Relaxed structures: Ni3AlSi2

In Ni3AlSi2 at 2.5 GPa, every Si atom was replaced by Ga, Ge or Sn. Each began in the structure of Ni3AlSi2, and the atoms and the lattice relaxed at 2.5 GPa within its symmetry.

Ni3AlSi2 (P4/mmm), at 2.5 GPa, relaxed in r2SCAN (VASP):
{"group": "P4/mmm", "cell": {"a": 2.803, "c": 8.397}, "sites": [["Al", "1d", 0.5, 0.5, 0.5], ["Ni", "1a", 0, 0, 0], ["Ni", "2g", 0, 0, 0.3159], ["Si", "2h", 0.5, 0.5, 0.1648]]}

Ni3AlSi2 (P4/mmm), at 2.5 GPa, relaxed in PBEsol (VASP):
{"group": "P4/mmm", "cell": {"a": 2.808, "c": 8.405}, "sites": [["Al", "1d", 0.5, 0.5, 0.5], ["Ni", "1a", 0, 0, 0], ["Ni", "2g", 0, 0, 0.3164], ["Si", "2h", 0.5, 0.5, 0.1651]]}

Ni3AlSi2 (P4/mmm), at 2.5 GPa, relaxed in r2SCAN-L (VASP):
{"group": "P4/mmm", "cell": {"a": 2.834, "c": 8.318}, "sites": [["Al", "1d", 0.5, 0.5, 0.5], ["Ni", "1a", 0, 0, 0], ["Ni", "2g", 0, 0, 0.3175], ["Si", "2h", 0.5, 0.5, 0.1655]]}

Ni3AlGa2 (P4/mmm), at 2.5 GPa, relaxed in r2SCAN (VASP):
{"group": "P4/mmm", "cell": {"a": 2.868, "c": 8.531}, "sites": [["Al", "1d", 0.5, 0.5, 0.5], ["Ga", "2h", 0.5, 0.5, 0.168], ["Ni", "1a", 0, 0, 0], ["Ni", "2g", 0, 0, 0.3347]]}

Ni3AlGa2 (P4/mmm), at 2.5 GPa, relaxed in PBEsol (VASP):
{"group": "P4/mmm", "cell": {"a": 2.866, "c": 8.519}, "sites": [["Al", "1d", 0.5, 0.5, 0.5], ["Ga", "2h", 0.5, 0.5, 0.1678], ["Ni", "1a", 0, 0, 0], ["Ni", "2g", 0, 0, 0.3342]]}

Ni3AlGe2 (P4/mmm), at 2.5 GPa, relaxed in r2SCAN (VASP):
{"group": "P4/mmm", "cell": {"a": 2.928, "c": 8.426}, "sites": [["Al", "1d", 0.5, 0.5, 0.5], ["Ge", "2h", 0.5, 0.5, 0.172], ["Ni", "1a", 0, 0, 0], ["Ni", "2g", 0, 0, 0.3339]]}

Ni3AlGe2 (P4/mmm), at 2.5 GPa, relaxed in PBEsol (VASP):
{"group": "P4/mmm", "cell": {"a": 2.922, "c": 8.443}, "sites": [["Al", "1d", 0.5, 0.5, 0.5], ["Ge", "2h", 0.5, 0.5, 0.1715], ["Ni", "1a", 0, 0, 0], ["Ni", "2g", 0, 0, 0.3341]]}

Ni3AlSn2 (P4/mmm), at 2.5 GPa, relaxed in r2SCAN (VASP):
{"group": "P4/mmm", "cell": {"a": 3.0, "c": 9.418}, "sites": [["Al", "1d", 0.5, 0.5, 0.5], ["Ni", "1a", 0, 0, 0], ["Ni", "2g", 0, 0, 0.3596], ["Sn", "2h", 0.5, 0.5, 0.1804]]}

Ni3AlSn2 (P4/mmm), at 2.5 GPa, relaxed in PBEsol (VASP):
{"group": "P4/mmm", "cell": {"a": 3.005, "c": 9.322}, "sites": [["Al", "1d", 0.5, 0.5, 0.5], ["Ni", "1a", 0, 0, 0], ["Ni", "2g", 0, 0, 0.3589], ["Sn", "2h", 0.5, 0.5, 0.1795]]}

Ni3AlSn2 (P4/mmm), at 2.5 GPa, relaxed in r2SCAN-L (VASP):
{"group": "P4/mmm", "cell": {"a": 3.007, "c": 9.496}, "sites": [["Al", "1d", 0.5, 0.5, 0.5], ["Ni", "1a", 0, 0, 0], ["Ni", "2g", 0, 0, 0.361], ["Sn", "2h", 0.5, 0.5, 0.1807]]}
